Crystal record: Sc3In2GaN6 (Amm2)

Sc3In2GaN6 was built from Sc3In2AlN6 (Amm2; itself made from ScN by substitution) by replacing Al by Ga.

Method
HSE06: hybrid DFT (our DFT code), gave the structure
r2SCAN: meta-GGA DFT (our DFT code), relaxed for itself
SevenNet-l3i5: machine-learned potential, relaxed for itself

Computing times, on virtual CPUs of a shared AMD EPYC server
Method | k-points | One run
HSE06 (our DFT code) | 6×6×6 | 79 s on 4 CPUs
r2SCAN (our DFT code) | 6×6×6 | 1.8 min on 1 CPU
DD-r2SCANH+SOC (our DFT code) | 3×3×3 | 3.8 min on 2 CPUs
SevenNet-l3i5 | n/a | under 1 s on 1 CPU
One run is the wall time to compute the 12-atom cell from scratch, at fixed geometry with those k-points, plus any analysis of its bands, orbitals and charges, which differs between methods. One run of DD-r2SCANH+SOC (our DFT code) leaves out the run for its permittivity.

Structure
{"space_group": "Amm2 (No. 38)", "abc_angstrom": [4.522, 4.526, 13.441], "angles": [90, 90, 90], "sites": [["N", "2b", 0.5, 0, 0.6692], ["N", "2a", 0, 0, 0.8264], ["N", "2b", 0.5, 0, 0.9984], ["N", "2a", 0, 0, 0.1704], ["N", "2b", 0.5, 0, 0.3288], ["N", "2a", 0, 0, 0.5111], ["Ga", "2a", 0, 0, 0.6694], ["Sc", "2b", 0.5, 0, 0.1653], ["Sc", "2a", 0, 0, 0.3283], ["Sc", "2b", 0.5, 0, 0.8297], ["In", "2a", 0, 0, 0.002], ["In", "2b", 0.5, 0, 0.5012]]}

Properties
Band gap (eV): HSE06 gives 1.98, r2SCAN gives 1.29
Formation energy (eV/atom): HSE06 gives −0.907, r2SCAN gives −1.038, SevenNet-l3i5 gives −0.850
Volume per atom (Å³): HSE06 gives 11.46, r2SCAN gives 11.56, SevenNet-l3i5 gives 11.84
Harmonic-mean electron mass (m_e): r2SCAN gives 0.386

In HSE06 the gap is indirect. BEEF-vdW typically makes a semiconductor's gap 0.9 eV too narrow. BEEF-vdW in the program VASP disagrees on the band gap, giving 0.76 eV.

Stability
At 0 K, PBEsol in our DFT code finds it unstable, with imaginary vibration at the zone centre (down to 67i cm⁻¹).